Relaxed structures: Nb3In

In Nb3In, every Nb atom was replaced by Ti, V or W. Each began in the structure of Nb3In, and the atoms and the lattice relaxed within its symmetry.

Nb3In (P4/mmm), relaxed in r2SCAN (our DFT code):
{"group": "P4/mmm", "cell": {"a": 3.436, "c": 6.39}, "sites": [["In", "1b", 0, 0, 0.5], ["Nb", "1a", 0, 0, 0], ["Nb", "2h", 0.5, 0.5, 0.2291]]}

Nb3In (P4/mmm), relaxed in PBEsol (our DFT code):
{"group": "P4/mmm", "cell": {"a": 3.404, "c": 6.334}, "sites": [["In", "1b", 0, 0, 0.5], ["Nb", "1a", 0, 0, 0], ["Nb", "2h", 0.5, 0.5, 0.2297]]}

Nb3In (P4/mmm), relaxed in rev-vdW-DF2 (VASP):
{"group": "P4/mmm", "cell": {"a": 3.436, "c": 6.376}, "sites": [["In", "1b", 0, 0, 0.5], ["Nb", "1a", 0, 0, 0], ["Nb", "2h", 0.5, 0.5, 0.2309]]}

Nb3In (P4/mmm), relaxed in vdW-DF2 (VASP):
{"group": "P4/mmm", "cell": {"a": 3.51, "c": 6.598}, "sites": [["In", "1b", 0, 0, 0.5], ["Nb", "1a", 0, 0, 0], ["Nb", "2h", 0.5, 0.5, 0.226]]}

Nb3In (P4/mmm), relaxed in r2SCAN+SOC (our DFT code):
{"group": "P4/mmm", "cell": {"a": 3.436, "c": 6.387}, "sites": [["In", "1b", 0, 0, 0.5], ["Nb", "1a", 0, 0, 0], ["Nb", "2h", 0.5, 0.5, 0.2292]]}

Nb3In (P4/mmm), relaxed in HSE06 (our DFT code):
{"group": "P4/mmm", "cell": {"a": 3.419, "c": 6.397}, "sites": [["In", "1b", 0, 0, 0.5], ["Nb", "1a", 0, 0, 0], ["Nb", "2h", 0.5, 0.5, 0.2273]]}

Nb3In (P4/mmm), relaxed in HISS (our DFT code):
{"group": "P4/mmm", "cell": {"a": 3.417, "c": 6.374}, "sites": [["In", "1b", 0, 0, 0.5], ["Nb", "1a", 0, 0, 0], ["Nb", "2h", 0.5, 0.5, 0.2281]]}

Ti3In (P4/mmm), relaxed in r2SCAN (our DFT code):
{"group": "P4/mmm", "cell": {"a": 3.27, "c": 6.786}, "sites": [["In", "1b", 0, 0, 0.5], ["Ti", "1a", 0, 0, 0], ["Ti", "2h", 0.5, 0.5, 0.2327]]}

Ti3In (P4/mmm), relaxed in PBEsol (our DFT code):
{"group": "P4/mmm", "cell": {"a": 3.31, "c": 6.428}, "sites": [["In", "1b", 0, 0, 0.5], ["Ti", "1a", 0, 0, 0], ["Ti", "2h", 0.5, 0.5, 0.2284]]}

Ti3In (P4/mmm), relaxed in rev-vdW-DF2 (VASP):
{"group": "P4/mmm", "cell": {"a": 3.332, "c": 6.443}, "sites": [["In", "1b", 0, 0, 0.5], ["Ti", "1a", 0, 0, 0], ["Ti", "2h", 0.5, 0.5, 0.2273]]}

Ti3In (P4/mmm), relaxed in r2SCAN+SOC (our DFT code):
{"group": "P4/mmm", "cell": {"a": 3.274, "c": 6.762}, "sites": [["In", "1b", 0, 0, 0.5], ["Ti", "1a", 0, 0, 0], ["Ti", "2h", 0.5, 0.5, 0.2327]]}

Ti3In (P4/mmm), relaxed in HSE06 (our DFT code):
{"group": "P4/mmm", "cell": {"a": 3.208, "c": 7.009}, "sites": [["In", "1b", 0, 0, 0.5], ["Ti", "1a", 0, 0, 0], ["Ti", "2h", 0.5, 0.5, 0.2339]]}

Ti3In (P4/mmm), relaxed in HISS (our DFT code):
{"group": "P4/mmm", "cell": {"a": 3.197, "c": 6.984}, "sites": [["In", "1b", 0, 0, 0.5], ["Ti", "1a", 0, 0, 0], ["Ti", "2h", 0.5, 0.5, 0.2342]]}

V3In (P4/mmm), relaxed in PBEsol (our DFT code):
{"group": "P4/mmm", "cell": {"a": 3.094, "c": 6.198}, "sites": [["In", "1b", 0, 0, 0.5], ["V", "1a", 0, 0, 0], ["V", "2h", 0.5, 0.5, 0.2058]]}

V3In (P4/mmm), relaxed in rev-vdW-DF2 (VASP):
{"group": "P4/mmm", "cell": {"a": 3.114, "c": 6.245}, "sites": [["In", "1b", 0, 0, 0.5], ["V", "1a", 0, 0, 0], ["V", "2h", 0.5, 0.5, 0.2051]]}

V3In (P4/mmm), relaxed in vdW-DF2 (VASP):
{"group": "P4/mmm", "cell": {"a": 3.19, "c": 6.447}, "sites": [["In", "1b", 0, 0, 0.5], ["V", "1a", 0, 0, 0], ["V", "2h", 0.5, 0.5, 0.2012]]}

V3In (P4/mmm), relaxed in r2SCAN+SOC (our DFT code):
{"group": "P4/mmm", "cell": {"a": 3.123, "c": 6.209}, "sites": [["In", "1b", 0, 0, 0.5], ["V", "1a", 0, 0, 0], ["V", "2h", 0.5, 0.5, 0.2055]]}

V3In (P4/mmm), relaxed in HSE06 (our DFT code):
{"group": "P4/mmm", "cell": {"a": 3.113, "c": 6.182}, "sites": [["In", "1b", 0, 0, 0.5], ["V", "1a", 0, 0, 0], ["V", "2h", 0.5, 0.5, 0.2017]]}

V3In (P4/mmm), relaxed in HISS (our DFT code):
{"group": "P4/mmm", "cell": {"a": 3.109, "c": 6.119}, "sites": [["In", "1b", 0, 0, 0.5], ["V", "1a", 0, 0, 0], ["V", "2h", 0.5, 0.5, 0.2008]]}

W3In (P4/mmm), unstable to distortion according to a learned potential, relaxed in r2SCAN (our DFT code):
{"group": "P4/mmm", "cell": {"a": 3.357, "c": 6.069}, "sites": [["In", "1b", 0, 0, 0.5], ["W", "1a", 0, 0, 0], ["W", "2h", 0.5, 0.5, 0.2236]]}

W3In (P4/mmm), unstable to distortion according to a learned potential, relaxed in PBEsol (our DFT code):
{"group": "P4/mmm", "cell": {"a": 3.339, "c": 6.042}, "sites": [["In", "1b", 0, 0, 0.5], ["W", "1a", 0, 0, 0], ["W", "2h", 0.5, 0.5, 0.2243]]}

W3In (P4/mmm), unstable to distortion according to a learned potential, relaxed in rev-vdW-DF2 (VASP):
{"group": "P4/mmm", "cell": {"a": 3.35, "c": 6.079}, "sites": [["In", "1b", 0, 0, 0.5], ["W", "1a", 0, 0, 0], ["W", "2h", 0.5, 0.5, 0.2225]]}

W3In (P4/mmm), unstable to distortion according to a learned potential, relaxed in r2SCAN+SOC (our DFT code):
{"group": "P4/mmm", "cell": {"a": 3.354, "c": 6.077}, "sites": [["In", "1b", 0, 0, 0.5], ["W", "1a", 0, 0, 0], ["W", "2h", 0.5, 0.5, 0.2242]]}

W3In (P4/mmm), unstable to distortion according to a learned potential, relaxed in HSE06 (our DFT code):
{"group": "P4/mmm", "cell": {"a": 3.352, "c": 6.077}, "sites": [["In", "1b", 0, 0, 0.5], ["W", "1a", 0, 0, 0], ["W", "2h", 0.5, 0.5, 0.2208]]}

W3In (P4/mmm), unstable to distortion according to a learned potential, relaxed in HISS (our DFT code):
{"group": "P4/mmm", "cell": {"a": 3.35, "c": 6.022}, "sites": [["In", "1b", 0, 0, 0.5], ["W", "1a", 0, 0, 0], ["W", "2h", 0.5, 0.5, 0.2219]]}

V3In (P4/mmm), held on the lattice of Nb3In, relaxed in r2SCAN (our DFT code):
{"group": "P4/mmm", "cell": {"a": 3.435, "c": 6.391}, "sites": [["In", "1b", 0, 0, 0.5], ["V", "1a", 0, 0, 0], ["V", "2h", 0.5, 0.5, 0.1925]]}

V3In (P4/mmm), held on the lattice of Nb3In, relaxed in PBEsol (our DFT code):
{"group": "P4/mmm", "cell": {"a": 3.404, "c": 6.334}, "sites": [["In", "1b", 0, 0, 0.5], ["V", "1a", 0, 0, 0], ["V", "2h", 0.5, 0.5, 0.1936]]}

V3In (P4/mmm), held on the lattice of Nb3In, relaxed in rev-vdW-DF2 (VASP):
{"group": "P4/mmm", "cell": {"a": 3.436, "c": 6.375}, "sites": [["In", "1b", 0, 0, 0.5], ["V", "1a", 0, 0, 0], ["V", "2h", 0.5, 0.5, 0.1915]]}

V3In (P4/mmm), held on the lattice of Nb3In, relaxed in r2SCAN+SOC (our DFT code):
{"group": "P4/mmm", "cell": {"a": 3.436, "c": 6.387}, "sites": [["In", "1b", 0, 0, 0.5], ["V", "1a", 0, 0, 0], ["V", "2h", 0.5, 0.5, 0.1928]]}

V3In (P4/mmm), held on the lattice of Nb3In, relaxed in HSE06 (our DFT code):
{"group": "P4/mmm", "cell": {"a": 3.419, "c": 6.397}, "sites": [["In", "1b", 0, 0, 0.5], ["V", "1a", 0, 0, 0], ["V", "2h", 0.5, 0.5, 0.1825]]}

V3In (P4/mmm), held on the lattice of Nb3In, relaxed in HISS (our DFT code):
{"group": "P4/mmm", "cell": {"a": 3.417, "c": 6.374}, "sites": [["In", "1b", 0, 0, 0.5], ["V", "1a", 0, 0, 0], ["V", "2h", 0.5, 0.5, 0.1821]]}
